Relaxed structures: AuCu

In AuCu, one Au atom in 16 was replaced by Ga, Pd or Cd. All runs used one cell of 32 atoms, in which the atoms and the lattice relaxed.

AuCu (Pmma), relaxed in HSE06:
{"group": "Pmma", "cell": {"a": 4.55, "b": 2.802, "c": 4.65}, "sites": [["Au", "2f", 0.25, 0.5, 0.2993], ["Cu", "2e", 0.25, 0, 0.8071]]}

Ga substituting for Au in AuCu (Pmma), 1 in 16, relaxed in r2SCAN:
{"group": "Imm2", "cell": {"a": 8.974, "b": 11.261, "c": 9.158}, "sites": [["Au", "2a", 0, 0, 0.2715], ["Au", "2a", 0, 0, 0.7718], ["Au", "2b", 0, 0.5, 0.7724], ["Au", "4c", 0.2457, 0.5, 0.4745], ["Au", "4c", 0.2475, 0, 0.475], ["Au", "4d", 0, 0.2497, 0.7737], ["Au", "4d", 0, 0.254, 0.2728], ["Au", "8e", 0.248, 0.2504, 0.9773], ["Cu", "4d", 0, 0.1239, 0.0273], ["Cu", "4d", 0, 0.1263, 0.5262], ["Cu", "4d", 0, 0.3744, 0.5275], ["Cu", "4d", 0, 0.3814, 0.0332], ["Cu", "8e", 0.2468, 0.3778, 0.2218], ["Cu", "8e", 0.2493, 0.1252, 0.222], ["Ga", "2b", 0, 0.5, 0.2799]]}

Ga substituting for Au in AuCu (Pmma), 1 in 16, relaxed in PBEsol:
{"group": "Imm2", "cell": {"a": 8.913, "b": 11.111, "c": 9.146}, "sites": [["Au", "2a", 0, 0, 0.2746], ["Au", "2a", 0, 0, 0.7751], ["Au", "2b", 0, 0.5, 0.7753], ["Au", "4c", 0.2459, 0.5, 0.4717], ["Au", "4c", 0.248, 0, 0.4727], ["Au", "4d", 0, 0.2498, 0.7763], ["Au", "4d", 0, 0.254, 0.2758], ["Au", "8e", 0.2485, 0.2503, 0.9744], ["Cu", "4d", 0, 0.1244, 0.0306], ["Cu", "4d", 0, 0.1258, 0.5293], ["Cu", "4d", 0, 0.3745, 0.5307], ["Cu", "4d", 0, 0.3802, 0.0351], ["Cu", "8e", 0.2473, 0.3772, 0.2189], ["Cu", "8e", 0.2492, 0.1251, 0.219], ["Ga", "2b", 0, 0.5, 0.2815]]}

Ga substituting for Au in AuCu (Pmma), 1 in 16, relaxed in HSE06:
{"group": "Imm2", "cell": {"a": 9.062, "b": 11.18, "c": 9.325}, "sites": [["Au", "2a", 0, 0, 0.2765], ["Au", "2a", 0, 0, 0.7774], ["Au", "2b", 0, 0.5, 0.7771], ["Au", "4c", 0.2452, 0.5, 0.4695], ["Au", "4c", 0.2484, 0, 0.4713], ["Au", "4d", 0, 0.2498, 0.7779], ["Au", "4d", 0, 0.255, 0.2771], ["Au", "8e", 0.2487, 0.2502, 0.9728], ["Cu", "4d", 0, 0.1243, 0.0324], ["Cu", "4d", 0, 0.1256, 0.5309], ["Cu", "4d", 0, 0.3746, 0.5328], ["Cu", "4d", 0, 0.3795, 0.0356], ["Cu", "8e", 0.2482, 0.3768, 0.2173], ["Cu", "8e", 0.249, 0.125, 0.2176], ["Ga", "2b", 0, 0.5, 0.2828]]}

Pd substituting for Au in AuCu (Pmma), 1 in 16, relaxed in r2SCAN:
{"group": "Imm2", "cell": {"a": 9.003, "b": 11.208, "c": 9.163}, "sites": [["Au", "2a", 0, 0, 0.2723], ["Au", "2a", 0, 0, 0.7711], ["Au", "2b", 0, 0.5, 0.7714], ["Au", "4c", 0.248, 0.5, 0.4765], ["Au", "4c", 0.2491, 0.5, 0.9795], ["Au", "4d", 0, 0.25, 0.7709], ["Au", "4d", 0, 0.2518, 0.2715], ["Au", "8e", 0.2498, 0.2501, 0.9788], ["Cu", "4d", 0, 0.1243, 0.026], ["Cu", "4d", 0, 0.1252, 0.5249], ["Cu", "4d", 0, 0.3759, 0.5238], ["Cu", "4d", 0, 0.3759, 0.0274], ["Cu", "8e", 0.2481, 0.3759, 0.225], ["Cu", "8e", 0.2494, 0.1246, 0.2243], ["Pd", "2b", 0, 0.5, 0.2723]]}

Pd substituting for Au in AuCu (Pmma), 1 in 16, relaxed in PBEsol:
{"group": "Imm2", "cell": {"a": 8.93, "b": 11.119, "c": 9.106}, "sites": [["Au", "2a", 0, 0, 0.2738], ["Au", "2a", 0, 0, 0.7726], ["Au", "2b", 0, 0.5, 0.7731], ["Au", "4c", 0.2482, 0.5, 0.4751], ["Au", "4c", 0.2493, 0.5, 0.9777], ["Au", "4d", 0, 0.25, 0.7725], ["Au", "4d", 0, 0.2518, 0.2731], ["Au", "8e", 0.2498, 0.2501, 0.9772], ["Cu", "4d", 0, 0.1244, 0.0274], ["Cu", "4d", 0, 0.1253, 0.5263], ["Cu", "4d", 0, 0.3759, 0.5253], ["Cu", "4d", 0, 0.376, 0.0287], ["Cu", "8e", 0.2482, 0.3759, 0.2236], ["Cu", "8e", 0.2494, 0.1248, 0.2228], ["Pd", "2b", 0, 0.5, 0.2739]]}

Pd substituting for Au in AuCu (Pmma), 1 in 16, relaxed in HSE06:
{"group": "Imm2", "cell": {"a": 9.063, "b": 11.212, "c": 9.279}, "sites": [["Au", "2a", 0, 0, 0.2759], ["Au", "2a", 0, 0, 0.7748], ["Au", "2b", 0, 0.5, 0.7753], ["Au", "4c", 0.2486, 0.5, 0.4731], ["Au", "4c", 0.2493, 0.5, 0.9754], ["Au", "4d", 0, 0.2501, 0.7746], ["Au", "4d", 0, 0.2515, 0.2754], ["Au", "8e", 0.25, 0.2501, 0.9749], ["Cu", "4d", 0, 0.1247, 0.0296], ["Cu", "4d", 0, 0.1251, 0.5286], ["Cu", "4d", 0, 0.3759, 0.0313], ["Cu", "4d", 0, 0.3761, 0.5274], ["Cu", "8e", 0.2479, 0.376, 0.2213], ["Cu", "8e", 0.2494, 0.1248, 0.2206], ["Pd", "2b", 0, 0.5, 0.2762]]}

Cd substituting for Au in AuCu (Pmma), 1 in 16, relaxed in r2SCAN:
{"group": "Imm2", "cell": {"a": 9.006, "b": 11.322, "c": 9.163}, "sites": [["Au", "2a", 0, 0, 0.2725], ["Au", "2a", 0, 0, 0.7715], ["Au", "2b", 0, 0.5, 0.7722], ["Au", "4c", 0.2476, 0.5, 0.4768], ["Au", "4c", 0.2482, 0.5, 0.9813], ["Au", "4d", 0, 0.2499, 0.7723], ["Au", "4d", 0, 0.2507, 0.2706], ["Au", "8e", 0.2492, 0.2507, 0.4779], ["Cd", "2b", 0, 0.5, 0.2715], ["Cu", "4d", 0, 0.1238, 0.0259], ["Cu", "4d", 0, 0.1245, 0.5253], ["Cu", "4d", 0, 0.3722, 0.0232], ["Cu", "4d", 0, 0.3734, 0.5292], ["Cu", "8e", 0.2472, 0.1275, 0.7233], ["Cu", "8e", 0.2498, 0.1239, 0.2247]]}

Cd substituting for Au in AuCu (Pmma), 1 in 16, relaxed in PBEsol:
{"group": "Imm2", "cell": {"a": 8.94, "b": 11.204, "c": 9.119}, "sites": [["Au", "2a", 0, 0, 0.2742], ["Au", "2a", 0, 0, 0.7734], ["Au", "2b", 0, 0.5, 0.774], ["Au", "4c", 0.2483, 0.5, 0.4755], ["Au", "4c", 0.2488, 0.5, 0.9785], ["Au", "4d", 0, 0.2499, 0.7743], ["Au", "4d", 0, 0.2504, 0.2727], ["Au", "8e", 0.2493, 0.2506, 0.476], ["Cd", "2b", 0, 0.5, 0.2737], ["Cu", "4d", 0, 0.1242, 0.0278], ["Cu", "4d", 0, 0.1247, 0.5272], ["Cu", "4d", 0, 0.3727, 0.0255], ["Cu", "4d", 0, 0.3735, 0.5307], ["Cu", "8e", 0.2476, 0.1271, 0.7214], ["Cu", "8e", 0.2498, 0.1242, 0.2227]]}

Cd substituting for Au in AuCu (Pmma), 1 in 16, relaxed in HSE06:
{"group": "Imm2", "cell": {"a": 9.083, "b": 11.306, "c": 9.285}, "sites": [["Au", "2a", 0, 0, 0.2753], ["Au", "2a", 0, 0, 0.7747], ["Au", "2b", 0, 0.5, 0.7753], ["Au", "4c", 0.2484, 0.5, 0.4743], ["Au", "4c", 0.2487, 0.5, 0.9775], ["Au", "4d", 0, 0.2499, 0.7755], ["Au", "4d", 0, 0.2504, 0.2737], ["Au", "8e", 0.2492, 0.2507, 0.4747], ["Cd", "2b", 0, 0.5, 0.2749], ["Cu", "4d", 0, 0.1243, 0.0288], ["Cu", "4d", 0, 0.1245, 0.5282], ["Cu", "4d", 0, 0.3723, 0.0261], ["Cu", "4d", 0, 0.3735, 0.5321], ["Cu", "8e", 0.2471, 0.1274, 0.7203], ["Cu", "8e", 0.2498, 0.1242, 0.2218]]}
